Relaxed structures: LiZn2ScO4

The Li and Zn atoms of LiZn2ScO4 were arranged in different patterns on the sites that they share. All patterns used one cell of 16 atoms with 6 of these sites, and the atoms and the lattice relaxed.

LiZn2ScO4 (I-42m), relaxed in HSE06 (VASP):
{"group": "I-42m", "cell": {"a": 4.572, "c": 9.272}, "sites": [["Li", "2a", 0, 0, 0], ["O", "8i", 0.2486, 0.2486, 0.3745], ["Sc", "2b", 0, 0, 0.5], ["Zn", "4d", 0, 0.5, 0.25]]}

LiZn2ScO4 (I-4), relaxed in HSE06 (VASP):
{"group": "I-4", "cell": {"a": 4.617, "c": 9.111}, "sites": [["Li", "2d", 0, 0.5, 0.75], ["O", "8g", 0.2476, 0.252, 0.1242], ["Sc", "2b", 0, 0, 0.5], ["Zn", "2a", 0, 0, 0], ["Zn", "2c", 0, 0.5, 0.25]]}

LiZn2ScO4 (started in I-4), relaxed in PBEsol (VASP):
{"group": "C2", "cell": {"a": 6.488, "b": 9.073, "c": 4.588, "beta": 135.0}, "sites": [["Li", "2b", 0, 0.75, 0.5], ["O", "4c", 0.2474, 0.1249, 0.997], ["O", "4c", 0.2495, 0.3751, 0.5021], ["Sc", "2a", 0, 0.5, 0], ["Zn", "2a", 0, 0, 0], ["Zn", "2b", 0, 0.25, 0.5]]}

LiZn2ScO4 (started in I-4), relaxed in r2SCAN (VASP):
{"group": "C2", "cell": {"a": 6.508, "b": 9.061, "c": 4.602, "beta": 134.95}, "sites": [["Li", "2b", 0, 0.7503, 0.5], ["O", "4c", 0.247, 0.1252, 0.9973], ["O", "4c", 0.25, 0.8749, 0.4969], ["Sc", "2a", 0, 0.5, 0], ["Zn", "2a", 0, 0.9997, 0], ["Zn", "2b", 0, 0.2497, 0.5]]}

LiZn2ScO4 (Aem2), relaxed in PBEsol (VASP):
{"group": "Aem2", "cell": {"a": 6.516, "b": 6.499, "c": 9.038}, "sites": [["Li", "4a", 0, 0, 0.4966], ["O", "4c", 0.0001, 0.25, 0.3741], ["O", "4c", 0.4985, 0.25, 0.8754], ["O", "8d", 0.2525, 0.0015, 0.6251], ["Sc", "4c", 0.2424, 0.25, 0.2502], ["Zn", "4b", 0.5, 0, 0.0034], ["Zn", "4c", 0.2398, 0.25, 0.7501]]}

LiZn2ScO4 (Aem2), relaxed in r2SCAN (VASP):
{"group": "Aem2", "cell": {"a": 6.536, "b": 6.527, "c": 9.02}, "sites": [["Li", "4a", 0, 0, 0.4966], ["O", "4c", 0.002, 0.25, 0.8751], ["O", "4c", 0.4994, 0.25, 0.8754], ["O", "8d", 0.2525, 0.0019, 0.6249], ["Sc", "4c", 0.2404, 0.25, 0.2501], ["Zn", "4b", 0.5, 0, 0.0032], ["Zn", "4c", 0.241, 0.25, 0.7498]]}

LiZn2ScO4 (Ama2), relaxed in PBEsol (VASP):
{"group": "Ama2", "cell": {"a": 6.484, "b": 6.499, "c": 9.082}, "sites": [["Li", "4a", 0, 0, 0.5056], ["O", "4b", 0.25, 0.4915, 0.6221], ["O", "4b", 0.25, 0.4923, 0.1289], ["O", "8c", 0.0017, 0.2513, 0.8753], ["Sc", "4b", 0.25, 0.2475, 0.25], ["Zn", "4a", 0, 0, 0.9936], ["Zn", "4b", 0.25, 0.2366, 0.7492]]}

LiZn2ScO4 (Ama2), relaxed in r2SCAN (VASP):
{"group": "Ama2", "cell": {"a": 6.507, "b": 6.522, "c": 9.072}, "sites": [["Li", "4a", 0, 0, 0.5037], ["O", "4b", 0.25, 0.4919, 0.6226], ["O", "4b", 0.25, 0.4936, 0.1281], ["O", "8c", 0.0022, 0.2502, 0.8757], ["Sc", "4b", 0.25, 0.2488, 0.2502], ["Zn", "4a", 0, 0, 0.9947], ["Zn", "4b", 0.25, 0.2372, 0.7492]]}
